Relaxed structures: Cs3GeF7

The amount of K in Cs3GeF7 was varied, by putting it in place of one Cs atom (10-fold site) in cells of 44 and 22 atoms. In each cell the atoms and the lattice relaxed.

Cs3GeF7 (P4/mbm), relaxed in HSE06:
{"group": "P4/mbm", "cell": {"a": 8.517, "c": 6.276}, "sites": [["Cs", "2a", 0, 0, 0], ["Cs", "4h", 0.1952, 0.6952, 0.5], ["F", "2b", 0, 0, 0.5], ["F", "4g", 0.1496, 0.6496, 0], ["F", "8k", 0.1052, 0.3948, 0.205], ["Ge", "2d", 0, 0.5, 0]]}

K substituting for Cs (10-fold site) in Cs3GeF7 (P4/mbm), 8.33% K, relaxed in HSE06:
{"group": "Imm2", "cell": {"a": 12.027, "b": 12.44, "c": 11.955}, "sites": [["Cs", "2a", 0, 0, 0.3051], ["Cs", "2b", 0, 0.5, 0.306], ["Cs", "2b", 0, 0.5, 0.6947], ["Cs", "4c", 0.1948, 0, 0.9989], ["Cs", "4c", 0.1961, 0.5, 0.9992], ["Cs", "8e", 0.2462, 0.2492, 0.7469], ["F", "4c", 0.2346, 0, 0.7477], ["F", "4c", 0.249, 0.5, 0.7496], ["F", "4d", 0, 0.1449, 0.1026], ["F", "4d", 0, 0.145, 0.8905], ["F", "4d", 0, 0.2434, 0.6542], ["F", "4d", 0, 0.2488, 0.3528], ["F", "4d", 0, 0.3514, 0.104], ["F", "4d", 0, 0.3522, 0.892], ["F", "8e", 0.1051, 0.1428, 0.5028], ["F", "8e", 0.1051, 0.3499, 0.5049], ["F", "8e", 0.1498, 0.2487, 0.9971], ["Ge", "4d", 0, 0.246, 0.5035], ["Ge", "4d", 0, 0.2483, 0.997], ["K", "2a", 0, 0, 0.7032]]}

K substituting for Cs (10-fold site) in Cs3GeF7 (P4/mbm), 8.33% K, relaxed in PBEsol:
{"group": "Imm2", "cell": {"a": 11.804, "b": 12.291, "c": 11.728}, "sites": [["Cs", "2a", 0, 0, 0.3074], ["Cs", "2b", 0, 0.5, 0.3079], ["Cs", "2b", 0, 0.5, 0.6923], ["Cs", "4c", 0.193, 0.5, 0.9991], ["Cs", "4c", 0.1932, 0, 0.9986], ["Cs", "8e", 0.2476, 0.2492, 0.7468], ["F", "4c", 0.2372, 0, 0.7475], ["F", "4c", 0.2492, 0.5, 0.7496], ["F", "4d", 0, 0.1425, 0.8876], ["F", "4d", 0, 0.1428, 0.1054], ["F", "4d", 0, 0.2448, 0.6584], ["F", "4d", 0, 0.2474, 0.3491], ["F", "4d", 0, 0.3529, 0.1068], ["F", "4d", 0, 0.354, 0.8892], ["F", "8e", 0.1076, 0.1405, 0.5046], ["F", "8e", 0.1079, 0.3517, 0.5039], ["F", "8e", 0.1536, 0.2485, 0.9969], ["Ge", "4d", 0, 0.2459, 0.5038], ["Ge", "4d", 0, 0.248, 0.9968], ["K", "2a", 0, 0, 0.6993]]}

K substituting for Cs (10-fold site) in Cs3GeF7 (P4/mbm), 8.33% K, relaxed in r2SCAN:
{"group": "Imm2", "cell": {"a": 11.793, "b": 12.398, "c": 11.722}, "sites": [["Cs", "2a", 0, 0, 0.3078], ["Cs", "2b", 0, 0.5, 0.3083], ["Cs", "2b", 0, 0.5, 0.6917], ["Cs", "4c", 0.1922, 0.5, 0.9991], ["Cs", "4c", 0.193, 0, 0.9983], ["Cs", "8e", 0.2484, 0.2493, 0.7469], ["F", "4c", 0.2355, 0, 0.7466], ["F", "4c", 0.2492, 0.5, 0.7494], ["F", "4d", 0, 0.1439, 0.8877], ["F", "4d", 0, 0.1442, 0.1047], ["F", "4d", 0, 0.245, 0.658], ["F", "4d", 0, 0.2463, 0.3505], ["F", "4d", 0, 0.3508, 0.1063], ["F", "4d", 0, 0.352, 0.8894], ["F", "8e", 0.1072, 0.1415, 0.5056], ["F", "8e", 0.1076, 0.3494, 0.5038], ["F", "8e", 0.1528, 0.2482, 0.9967], ["Ge", "4d", 0, 0.2453, 0.5044], ["Ge", "4d", 0, 0.2477, 0.9965], ["K", "2a", 0, 0, 0.6982]]}

K substituting for Cs (10-fold site) in Cs3GeF7 (P4/mbm), 16.7% K, relaxed in HSE06:
22
Lattice="0 0 -6.1555 0.0618 -8.4434 0 -8.4434 0.0618 0" pbc="T T T"
F -3.312 -7.564 -4.875
F -7.451 -4.981 -4.864
F -0.79 -3.26 -4.864
F -5.167 -0.915 -4.862
Cs -5.841 -6.765 -3.078
Cs -1.59 -5.843 -3.078
F -4.353 -4.079 -3.078
K -6.722 -2.469 -3.078
Cs -2.574 -1.65 -3.078
F -8.331 -0.1 -3.078
F -3.312 -7.564 -1.28
F -7.451 -4.981 -1.291
F -0.79 -3.26 -1.291
F -5.167 -0.915 -1.293
F -5.485 -7.191 0
F -1.179 -5.432 0
Cs -4.296 -4.189 0
Ge -8.348 -4.096 0
F -7.077 -2.825 0
F -3 -1.294 0
Cs -8.442 -0.044 0
Ge -4.276 -0.023 0

K substituting for Cs (10-fold site) in Cs3GeF7 (P4/mbm), 16.7% K, relaxed in PBEsol:
22
Lattice="0 0 -6.0811 0.0609 -8.291 0 -8.291 0.0609 0" pbc="T T T"
F -3.229 -7.405 -4.795
F -7.29 -4.906 -4.779
F -0.791 -3.175 -4.779
F -5.096 -0.92 -4.776
Cs -5.719 -6.666 -3.041
Cs -1.546 -5.722 -3.041
F -4.255 -4.027 -3.041
K -6.629 -2.453 -3.041
Cs -2.551 -1.604 -3.041
F -8.203 -0.079 -3.041
F -3.229 -7.405 -1.286
F -7.29 -4.906 -1.302
F -0.791 -3.175 -1.302
F -5.096 -0.92 -1.305
F -5.421 -7.032 0
F -1.186 -5.362 0
Cs -4.202 -4.135 0
Ge -8.193 -4.017 0
F -6.914 -2.739 0
F -2.917 -1.306 0
Cs -0.02 -0.087 0
Ge -4.201 -0.025 0

K substituting for Cs (10-fold site) in Cs3GeF7 (P4/mbm), 16.7% K, relaxed in r2SCAN:
22
Lattice="0 0 -6.1278 0.0546 -8.2824 0 -8.2824 0.0546 0" pbc="T T T"
F -3.237 -7.406 -4.853
F -7.284 -4.899 -4.835
F -0.785 -3.17 -4.835
F -5.091 -0.923 -4.831
Cs -5.715 -6.669 -3.064
Cs -1.546 -5.715 -3.064
F -4.28 -4.018 -3.064
K -6.629 -2.46 -3.064
Cs -2.555 -1.601 -3.064
F -8.186 -0.111 -3.064
F -3.237 -7.406 -1.275
F -7.284 -4.899 -1.293
F -0.785 -3.17 -1.293
F -5.091 -0.923 -1.296
F -5.416 -7.038 0
F -1.175 -5.343 0
Cs -4.185 -4.143 0
Ge -8.18 -4.012 0
F -6.911 -2.743 0
F -2.924 -1.302 0
Cs -0.029 -0.071 0
Ge -4.202 -0.033 0
